Crystal record: Au2CdGeSeSTe2 (Cm)

Au2CdGeSeSTe2 was derived from Cu2CdGeSe2Te2 (Fmm2) by replacing 50% of the Se by S in an ordered pattern, then replacing Cu by Au.

We optimised the atoms and lattice with plane-wave r2SCAN in our DFT code, keeping the symmetry. We then ran the hybrid HSE06 (VASP) on the result. For comparison we relaxed it with PBEsol (our DFT code).

Computing times, on virtual CPUs of a shared AMD EPYC server
Method | k-points | One run
r2SCAN (our DFT code) | 7×7×7 | 4.1 min on 1 CPU
PBEsol (our DFT code) | 7×7×7 | 2.9 min on 1 CPU
OFR2 (VASP) | 7×7×7 | not given
MS2 (GPAW) | 7×7×7 | not given
HSE06 (VASP) | 4×4×4 | not given
HSEsol (VASP) | 4×4×4 | not given
One run is the wall time to compute the 8-atom cell from scratch, at fixed geometry with those k-points, plus any analysis of its bands, orbitals and charges, which differs between methods.

A machine-learned potential finds that this structure, once disturbed, distorts and gains at least 25 meV per atom. Spin-orbit coupling is left out of the properties listed below, though the crystal holds Te. The formation energy's elemental references include the S8 molecule.

data_Au2CdGeSeSTe2
_symmetry_space_group_name_H-M 'Cm'
_symmetry_Int_Tables_number 8
_cell_length_a 8.534
_cell_length_b 8.676
_cell_length_c 7.3
_cell_angle_alpha 90
_cell_angle_beta 125.5
_cell_angle_gamma 90
loop_
_atom_site_label
_atom_site_fract_x
_atom_site_fract_y
_atom_site_fract_z
Au1 0.2982 0.2277 0.017
Ge1 0.7045 0 0.457
S1 0.3752 0 0.2494
Se1 0.799 0 0.1991
Cd1 0.1849 0 0.4514
Te1 0.3785 0.2635 0.7214

Cd has 1 S at 2.76, 1 Se at 2.68 and 2 Te at 2.84 Å; Ge has 1 S at 2.29, 1 Se at 2.44 and 2 Te at 2.61 Å.

Band gap (eV): r2SCAN gives 0.27, HSE06 gives 0.61, PBEsol gives 0.00
Formation energy (eV/atom): r2SCAN gives −0.181, PBEsol gives −0.108
Volume per atom (Å³): r2SCAN gives 27.50, PBEsol gives 26.82
Highest TO phonon at Γ (cm⁻¹): r2SCAN gives 308, PBEsol gives 299

The r2SCAN gap is so narrow that the bands may be crossed or inverted.

At 0 K, r2SCAN finds it unstable, with imaginary vibration at the zone centre (down to 35i cm⁻¹).